Computed properties of Ca4Cu4TeSSe4 (P-1)

Ca4Cu4TeSSe4 was built from Ba2Cu2SSe2 (C2/m) by replacing 50% of the S by Te in an ordered pattern, then replacing Ba by Ca.

Method
r2SCAN: meta-GGA DFT (VASP), gave the structure
HSE06: hybrid DFT (VASP), at the r2SCAN geometry
PBEsol: plane-wave DFT (VASP), relaxed for itself

Computing times, on virtual CPUs of a shared Intel Xeon server
Method | k-points | One run
r2SCAN (VASP) | 4×4×3 | not given
r2SCAN (GPAW) | 4×4×3 | 10 min on 6 CPUs
PBEsol (VASP) | 4×4×3 | not given
MS2 (GPAW) | 4×4×3 | 12 min on 6 CPUs
TM (VASP) | 4×4×3 | not given
PBEsol0 (VASP) | 2×2×2 | not given
HSE06 (VASP) | 2×2×2 | not given
One run is the wall time to compute the 14-atom cell from scratch, at fixed geometry with those k-points, plus any analysis of its bands, orbitals and charges, which differs between methods.

An atom moved by 1.0 Å as the cell relaxed, so its bonds may not be those that it was built with. The cell's proportions changed by 38% as it relaxed. Spin-orbit coupling is left out of the properties listed below, though the crystal holds Te. The formation energy's elemental references include the S8 molecule.

Properties
Method | Band gap (eV) | Formation energy (eV/atom) | Volume per atom (Å³) | Harmonic-mean electron mass (m_e)
r2SCAN | 1.06 | −1.260 | 22.50 | 0.350
HSE06 | 1.76 | n/a | n/a | n/a
PBEsol | 0.62 | −1.081 | 21.74 | 0.320

In r2SCAN the gap is indirect; the valence edge is mainly Cu d and Se p; the conduction edge is mainly Ca d and Cu p. The hybrid PBEsol0 in the program VASP disagrees on the band gap, giving 2.36 eV.

Stability
At 0 K, the machine-learned potential MACE-MPA-0 finds no imaginary vibration in a supercell of 28 atoms.

Structure
Triclinic, P-1 (No. 2), with a = 5.891 Å, b = 7.240 Å, c = 8.406 Å, α = 105.9°, β = 93.5°, γ = 111.7°
Te 1a (0, 0, 0)
S 1b (0, 0, 1/2)
Cu 2i (0.686, 0.186, 0.038), 2i (0.368, 0.005, 0.624)
Se 2i (0.340, 0.665, 0.180), 2i (0.672, 0.323, 0.331)
Ca 2i (0.158, 0.332, 0.819), 2i (0.175, 0.327, 0.350)